Ti2TeSe6 (C2/m)

The starting structure is a calculated one from the Alexandria database (agm005755335).

r2SCAN+D3(BJ): meta-GGA DFT (our DFT code), gave the structure
HSE06+D3(BJ): hybrid DFT (VASP), at the r2SCAN+D3(BJ) geometry
rVV10: plane-wave DFT (our DFT code), relaxed for itself
SevenNet-0+D3(BJ): machine-learned potential, relaxed for itself

Computing times, on virtual CPUs of a shared AMD EPYC server
Method | k-points | One run
r2SCAN+D3(BJ) (our DFT code) | 6×3×6 | 69 s on 1 CPU
r2SCAN+D3(BJ) (VASP) | 6×3×6 | not given
rVV10 (our DFT code) | 6×3×6 | 42 s on 1 CPU
MS-B86bl (VASP) | 6×3×6 | not given
r2SCAN+D3(BJ)+SOC (our DFT code) | 6×3×6 | 82 s on 2 CPUs
HSE06+D3(BJ) (VASP) | 4×2×4 | not given
HSE12 (VASP) | 4×2×4 | not given
SevenNet-0+D3(BJ) | n/a | under 1 s on 1 CPU
One run is the wall time to compute the 9-atom cell from scratch, at fixed geometry with those k-points, plus any analysis of its bands, orbitals and charges, which differs between methods.

Spin-orbit coupling is left out of the properties listed below, though the crystal holds Te.

The crystal is monoclinic (C2/m). Its primitive cell in POSCAR format:
Ti2TeSe6
1.0
0 3.6748 0
-2.1631 0 7.2295
8.1939 -1.8374 0.3753
Ti Se Te
2 6 1
Direct
0.3265 0.6555 0.653
0.6735 0.3445 0.347
0.1722 0.1033 0.3443
0.8278 0.8967 0.6557
0.1688 0.5814 0.3377
0.8312 0.4186 0.6623
0.4895 0.7249 0.9789
0.5105 0.2751 0.0211
0 0 0

Ti has 6 Se at 2.51 to 2.60 Å; Te has 6 Se at 2.74 to 2.75 Å.

Band gap (eV): r2SCAN+D3(BJ) gives 0.08, HSE06+D3(BJ) gives 0.46, rVV10 gives 0.02
Formation energy (eV/atom): r2SCAN+D3(BJ) gives −0.838, rVV10 gives −0.676, SevenNet-0+D3(BJ) gives −0.777
Volume per atom (Å³): r2SCAN+D3(BJ) gives 24.52, rVV10 gives 25.37, SevenNet-0+D3(BJ) gives 23.13
Bulk modulus (GPa): SevenNet-0+D3(BJ) gives 33
Highest TO phonon at Γ (cm⁻¹): rVV10 gives 264, SevenNet-0+D3(BJ) gives 275

At 0 K, rVV10 finds it unstable, with imaginary vibration at the zone centre (down to 123i cm⁻¹).